Relaxed structures: Hg4Zn2Se3Te3

In Hg4Zn2Se3Te3, one Te atom in 6 (next to 4 Hg) was replaced by As, Sb or Bi. All runs used one cell of 24 atoms, in which the atoms and the lattice relaxed.

Hg4Zn2Se3Te3 (Pm), relaxed in r2SCAN0:
{"group": "Pm", "cell": {"a": 7.554, "b": 4.374, "c": 10.7, "beta": 90.19}, "sites": [["Hg", "1a", 0.3326, 0, 0.3251], ["Hg", "1a", 0.6592, 0, 0.6681], ["Hg", "1a", 0.9989, 0, 0.0125], ["Hg", "1b", 0.1655, 0.5, 0.6466], ["Se", "1a", 0.3487, 0, 0.0773], ["Se", "1b", 0.1536, 0.5, 0.4], ["Se", "1b", 0.8198, 0.5, 0.095], ["Te", "1a", 0.0026, 0, 0.7539], ["Te", "1a", 0.682, 0, 0.4085], ["Te", "1b", 0.4927, 0.5, 0.7699], ["Zn", "1b", 0.5019, 0.5, 0.018], ["Zn", "1b", 0.8425, 0.5, 0.3251]]}

As substituting for Te (next to 4 Hg) in Hg4Zn2Se3Te3 (Pm), 1 in 6, spin-polarized, relaxed in r2SCAN:
24
Lattice="0 -8.6634 0 7.5202 -4.3317 -0.0258 -0.0359 -4.3317 10.8145" pbc="T T T"
Hg 7.473 -12.995 0.169
Zn 3.795 -10.84 0.197
Zn 3.795 -6.487 0.197
Se 2.636 -8.663 0.818
Se 2.645 -4.332 0.831
Se 6.164 -10.789 1.01
Se 6.164 -6.538 1.01
Zn 6.316 -10.822 3.466
Hg 2.502 -8.663 3.478
Zn 6.316 -6.505 3.466
Hg 2.493 -4.332 3.5
Se 1.122 -10.828 4.331
Se 1.122 -6.499 4.331
Te 5.134 -12.995 4.42
Te 5.126 -8.663 4.445
Hg 1.083 -10.635 6.973
Hg 1.083 -6.692 6.973
Hg 5.094 -12.995 7.242
Hg 4.979 -8.663 7.266
As 7.492 -12.995 8.149
Te 0.076 -4.332 8.182
Te 3.638 -10.854 8.319
Te 3.638 -6.473 8.319
Hg -0.001 -8.663 10.745

As substituting for Te (next to 4 Hg) in Hg4Zn2Se3Te3 (Pm), 1 in 6, spin-polarized, relaxed in PBEsol:
24
Lattice="0 -8.5761 0 7.4742 -4.288 -0.0296 -0.0415 -4.288 10.7214" pbc="T T T"
Hg 7.433 -12.864 0.154
Zn 3.771 -10.731 0.189
Zn 3.771 -6.421 0.189
Se 2.613 -8.576 0.807
Se 2.616 -4.288 0.816
Se 6.131 -10.683 0.994
Se 6.131 -6.469 0.994
Zn 6.278 -10.714 3.437
Hg 2.474 -8.576 3.445
Zn 6.278 -6.438 3.437
Hg 2.47 -4.288 3.46
Se 1.118 -10.719 4.302
Se 1.118 -6.433 4.302
Te 5.092 -12.864 4.378
Te 5.086 -8.576 4.402
Hg 1.089 -10.532 6.923
Hg 1.089 -6.62 6.923
Hg 5.061 -12.864 7.17
Hg 4.947 -8.576 7.194
As 7.438 -12.864 8.081
Te 0.07 -4.288 8.107
Te 3.61 -10.747 8.242
Te 3.61 -6.405 8.242
Hg -0.018 -8.576 10.67

As substituting for Te (next to 4 Hg) in Hg4Zn2Se3Te3 (Pm), 1 in 6, spin-polarized, relaxed in r2SCAN+rVV10:
24
Lattice="0 -8.6045 0 7.4662 -4.3022 -0.0197 -0.0272 -4.3022 10.7532" pbc="T T T"
Hg 7.425 -12.907 0.181
Zn 3.761 -10.762 0.186
Zn 3.761 -6.447 0.186
Se 2.619 -8.604 0.818
Se 2.638 -4.302 0.842
Se 6.118 -10.712 0.997
Se 6.118 -6.497 0.997
Zn 6.267 -10.745 3.439
Zn 6.267 -6.464 3.439
Hg 2.518 -8.604 3.467
Hg 2.513 -4.302 3.505
Se 1.122 -10.755 4.279
Se 1.122 -6.454 4.279
Te 5.124 -12.907 4.423
Te 5.109 -8.604 4.449
Hg 1.043 -10.547 6.89
Hg 1.043 -6.662 6.89
Hg 5.046 -12.907 7.242
Hg 4.961 -8.604 7.268
As 7.438 -12.907 8.129
Te 0.105 -4.302 8.136
Te 3.581 -10.775 8.27
Te 3.581 -6.434 8.27
Hg 0.04 -8.604 10.712

Sb substituting for Te (next to 4 Hg) in Hg4Zn2Se3Te3 (Pm), 1 in 6, spin-polarized, relaxed in r2SCAN:
24
Lattice="0 -8.7022 0 7.554 -4.3511 -0.0253 -0.0351 -4.3511 10.9012" pbc="T T T"
Hg 0.001 -4.351 0.08
Hg 7.531 -13.053 0.182
Zn 3.81 -10.885 0.197
Zn 3.81 -6.519 0.197
Se 2.658 -8.702 0.833
Se 2.672 -4.351 0.829
Se 6.175 -10.866 1.054
Se 6.175 -6.539 1.054
Zn 6.335 -10.869 3.513
Hg 2.547 -8.702 3.506
Zn 6.335 -6.536 3.513
Hg 2.545 -4.351 3.485
Se 1.143 -10.89 4.304
Se 1.143 -6.515 4.304
Te 5.158 -13.053 4.463
Te 5.158 -8.702 4.507
Hg 1.126 -10.779 6.933
Hg 1.126 -6.626 6.933
Hg 4.998 -13.053 7.277
Hg 5.004 -8.702 7.354
Sb -0.017 -8.702 8.262
Te 0.071 -4.351 8.261
Te 3.638 -10.888 8.397
Te 3.638 -6.516 8.397

Sb substituting for Te (next to 4 Hg) in Hg4Zn2Se3Te3 (Pm), 1 in 6, spin-polarized, relaxed in PBEsol:
24
Lattice="0 -8.6301 0 7.4897 -4.315 -0.0229 -0.0317 -4.315 10.8098" pbc="T T T"
Hg 7.487 -8.63 0.075
Hg 7.469 -12.945 0.173
Zn 3.778 -10.794 0.193
Zn 3.778 -6.466 0.193
Se 2.63 -8.63 0.824
Se 2.641 -4.315 0.818
Se 6.131 -10.778 1.043
Se 6.131 -6.482 1.043
Zn 6.284 -10.78 3.491
Hg 2.512 -8.63 3.474
Zn 6.284 -6.48 3.491
Hg 2.514 -4.315 3.451
Se 1.142 -10.799 4.278
Se 1.142 -6.461 4.278
Te 5.11 -12.945 4.426
Te 5.11 -8.63 4.467
Hg 1.13 -10.695 6.887
Hg 1.13 -6.565 6.887
Hg 4.956 -12.945 7.208
Hg 4.961 -8.63 7.28
Sb -0.015 -8.63 8.202
Te 0.071 -4.315 8.189
Te 3.608 -10.799 8.324
Te 3.608 -6.461 8.324

Sb substituting for Te (next to 4 Hg) in Hg4Zn2Se3Te3 (Pm), 1 in 6, spin-polarized, relaxed in r2SCAN+rVV10:
24
Lattice="0 -8.642 0 7.4927 -4.321 -0.0073 -0.009 -4.321 10.8348" pbc="T T T"
Hg 0.065 -4.321 0.136
Hg 7.486 -12.963 0.204
Zn 3.774 -10.805 0.179
Zn 3.774 -6.479 0.179
Se 2.644 -8.642 0.835
Se 2.681 -4.321 0.862
Se 6.123 -10.788 1.041
Se 6.123 -6.496 1.041
Zn 6.283 -10.789 3.484
Hg 2.582 -8.642 3.5
Zn 6.283 -6.495 3.484
Hg 2.607 -4.321 3.518
Se 1.152 -10.817 4.225
Se 1.152 -6.467 4.225
Te 5.177 -12.963 4.501
Te 5.151 -8.642 4.526
Hg 1.052 -10.676 6.818
Hg 1.052 -6.608 6.818
Hg 4.952 -12.963 7.325
Hg 4.993 -8.642 7.386
Te 0.118 -4.321 8.204
Te 3.559 -10.799 8.344
Sb 0 -8.642 8.252
Te 3.559 -6.485 8.344

Bi substituting for Te (next to 4 Hg) in Hg4Zn2Se3Te3 (Pm), 1 in 6, spin-polarized, relaxed in r2SCAN:
24
Lattice="0 -8.7145 0 7.5529 -4.3573 -0.0179 -0.0242 -4.3573 10.9529" pbc="T T T"
Zn 3.795 -10.901 0.168
Hg 0.003 -8.715 0.197
Zn 3.795 -6.528 0.168
Hg 0.005 -4.357 0.254
Se 2.664 -8.715 0.837
Se 2.693 -4.357 0.857
Se 6.153 -10.907 1.067
Se 6.153 -6.522 1.067
Zn 6.321 -10.888 3.528
Hg 2.587 -8.715 3.518
Zn 6.321 -6.541 3.528
Hg 2.631 -4.357 3.518
Se 1.154 -10.914 4.25
Se 1.154 -6.515 4.25
Te 5.201 -13.072 4.546
Te 5.173 -8.715 4.553
Hg 1.088 -10.837 6.859
Hg 1.088 -6.592 6.859
Hg 5.007 -13.072 7.397
Hg 4.988 -8.715 7.436
Te 0.069 -4.357 8.29
Te 3.596 -10.9 8.434
Bi 0.073 -8.715 8.381
Te 3.596 -6.529 8.434

Bi substituting for Te (next to 4 Hg) in Hg4Zn2Se3Te3 (Pm), 1 in 6, spin-polarized, relaxed in PBEsol:
24
Lattice="0 -8.6503 0 7.4856 -4.3251 -0.021 -0.0286 -4.3251 10.8675" pbc="T T T"
Hg 7.483 -12.975 0.172
Zn 3.76 -10.82 0.171
Hg 7.466 -8.65 0.223
Zn 3.76 -6.48 0.171
Se 2.633 -8.65 0.829
Se 2.649 -4.325 0.833
Se 6.105 -10.828 1.058
Se 6.105 -6.472 1.058
Zn 6.266 -10.809 3.509
Hg 2.534 -8.65 3.487
Zn 6.266 -6.491 3.509
Hg 2.573 -4.325 3.468
Se 1.148 -10.833 4.241
Se 1.148 -6.467 4.241
Te 5.135 -12.975 4.494
Te 5.115 -8.65 4.508
Hg 1.116 -10.782 6.836
Hg 1.116 -6.519 6.836
Hg 4.969 -12.975 7.3
Hg 4.932 -8.65 7.341
Te 0.053 -4.325 8.233
Bi 0.079 -8.65 8.308
Te 3.579 -10.827 8.365
Te 3.579 -6.474 8.365

Bi substituting for Te (next to 4 Hg) in Hg4Zn2Se3Te3 (Pm), 1 in 6, spin-polarized, relaxed in HSE06:
24
Lattice="0 -8.7189 0 7.5894 -4.3595 -0.0299 -0.0417 -4.3595 10.9593" pbc="T T T"
Hg 7.573 -13.078 0.159
Zn 3.812 -10.91 0.186
Hg 7.561 -8.719 0.158
Zn 3.812 -6.528 0.186
Se 2.647 -8.719 0.84
Se 2.666 -4.359 0.845
Se 6.2 -10.911 1.057
Se 6.2 -6.526 1.057
Zn 6.365 -10.899 3.536
Hg 2.543 -8.719 3.518
Zn 6.365 -6.539 3.536
Hg 2.57 -4.359 3.496
Se 1.162 -10.915 4.322
Se 1.162 -6.522 4.322
Te 5.168 -13.078 4.5
Te 5.16 -8.719 4.513
Hg 1.177 -10.869 6.949
Hg 1.177 -6.569 6.949
Hg 5.007 -13.078 7.314
Hg 5.002 -8.719 7.351
Bi 0.022 -8.719 8.345
Te 0.029 -4.359 8.296
Te 3.66 -10.904 8.421
Te 3.66 -6.534 8.421
